Relaxed structures: TiIn2

Films of TiIn2 were cut with (010) or (100) faces. Each has the bulk's composition, and bare surfaces. The in-plane lattice was held at the bulk's, and all atoms relaxed.

TiIn2 (Cmmm), relaxed in PBEsol:
{"group": "Cmmm", "cell": {"a": 4.23, "b": 13.063, "c": 4.289}, "sites": [["In", "2a", 0, 0, 0], ["In", "2c", 0, 0.5, 0.5], ["In", "4j", 0, 0.1762, 0.5], ["Ti", "4i", 0, 0.3429, 0]]}

TiIn2 (Cmmm), relaxed in r2SCAN+SOC:
{"group": "Cmmm", "cell": {"a": 4.26, "b": 13.12, "c": 4.34}, "sites": [["In", "2a", 0, 0, 0], ["In", "2c", 0, 0.5, 0.5], ["In", "4j", 0, 0.1761, 0.5], ["Ti", "4i", 0, 0.3424, 0]]}

The (010) surface of TiIn2 (Cmmm), 13.1 Å film, relaxed in r2SCAN:
12
Lattice="4.3424 0 0 0 4.261 0 0 0 24.1347" pbc="T T F"
In 2.171 2.131 6.277
Ti 0 0 6.836
In 2.171 0 8.766
In 0 2.131 8.774
Ti 0 0 10.908
In 2.171 2.131 11.079
In 2.171 0 13.056
Ti 0 2.131 13.227
In 0 0 15.361
In 2.171 2.131 15.368
Ti 0 2.131 17.298
In 2.171 0 17.858

The (010) surface of TiIn2 (Cmmm), 13.1 Å film, relaxed in PBEsol:
12
Lattice="4.2894 0 0 0 4.2299 0 0 0 24.1347" pbc="T T F"
In 2.145 2.115 6.319
Ti 0 0 6.869
In 2.145 0 8.791
In 0 2.115 8.788
Ti 0 0 10.902
In 2.145 2.115 11.085
In 2.145 0 13.05
Ti 0 2.115 13.232
In 0 0 15.347
In 2.145 2.115 15.344
Ti 0 2.115 17.266
In 2.145 0 17.815

The (010) surface of TiIn2 (Cmmm), 13.1 Å film, relaxed in r2SCAN+SOC:
12
Lattice="4.3399 0 0 0 4.2598 0 0 0 24.1347" pbc="T T F"
In 2.17 2.13 6.278
Ti 0 0 6.838
In 2.17 0 8.769
In 0 2.13 8.775
Ti 0 0 10.908
In 2.17 2.13 11.079
In 2.17 0 13.056
Ti 0 2.13 13.226
In 0 0 15.36
In 2.17 2.13 15.366
Ti 0 2.13 17.297
In 2.17 0 17.857

The (100) surface of TiIn2 (Cmmm), 8.5 Å film, relaxed in r2SCAN:
24
Lattice="13.1218 0 0 0 4.3424 0 0 0 19.3447" pbc="T T F"
In 6.561 0 5.712
In 0 2.171 6.328
In 4.011 2.171 6.356
In 9.111 2.171 6.356
Ti 2.083 0 6.85
Ti 11.038 0 6.85
In 6.561 2.171 8.111
Ti 4.363 0 8.532
Ti 8.759 0 8.532
In 2.2 2.171 8.739
In 10.921 2.171 8.739
In 0 0 8.881
In 6.561 0 10.464
In 4.36 2.171 10.606
In 8.761 2.171 10.606
Ti 2.198 0 10.812
Ti 10.924 0 10.812
In 0 2.171 11.233
Ti 4.477 0 12.495
Ti 8.644 0 12.495
In 2.55 2.171 12.988
In 6.561 2.171 13.016
In 10.572 2.171 12.988
In 0 0 13.633

The (100) surface of TiIn2 (Cmmm), 8.5 Å film, relaxed in PBEsol:
24
Lattice="13.0626 0 0 0 4.2894 0 0 0 19.3447" pbc="T T F"
In 6.531 0 5.846
In 0 2.145 6.334
In 4.026 2.145 6.367
In 9.037 2.145 6.367
Ti 2.088 0 6.866
Ti 10.975 0 6.866
In 6.531 2.145 8.187
Ti 4.352 0 8.55
Ti 8.71 0 8.55
In 2.2 2.145 8.734
In 10.863 2.145 8.734
In 0 0 8.854
In 6.531 0 10.491
In 4.331 2.145 10.611
In 8.731 2.145 10.611
Ti 2.179 0 10.795
Ti 10.884 0 10.795
In 0 2.145 11.157
Ti 4.443 0 12.479
Ti 8.619 0 12.479
In 2.506 2.145 12.978
In 6.531 2.145 13.011
In 10.557 2.145 12.978
In 0 0 13.498

The (100) surface of TiIn2 (Cmmm), 8.5 Å film, relaxed in r2SCAN+SOC:
24
Lattice="13.1198 0 0 0 4.3399 0 0 0 19.3447" pbc="T T F"
In 6.56 0 5.73
In 0 2.17 6.33
In 4.015 2.17 6.359
In 9.105 2.17 6.359
Ti 2.084 0 6.85
Ti 11.036 0 6.85
In 6.56 2.17 8.119
Ti 4.367 0 8.533
Ti 8.753 0 8.533
In 2.202 2.17 8.739
In 10.918 2.17 8.739
In 0 0 8.877
In 6.56 0 10.468
In 4.358 2.17 10.606
In 8.762 2.17 10.606
Ti 2.193 0 10.812
Ti 10.927 0 10.812
In 0 2.17 11.226
Ti 4.476 0 12.495
Ti 8.644 0 12.495
In 2.545 2.17 12.986
In 6.56 2.17 13.015
In 10.575 2.17 12.986
In 0 0 13.615
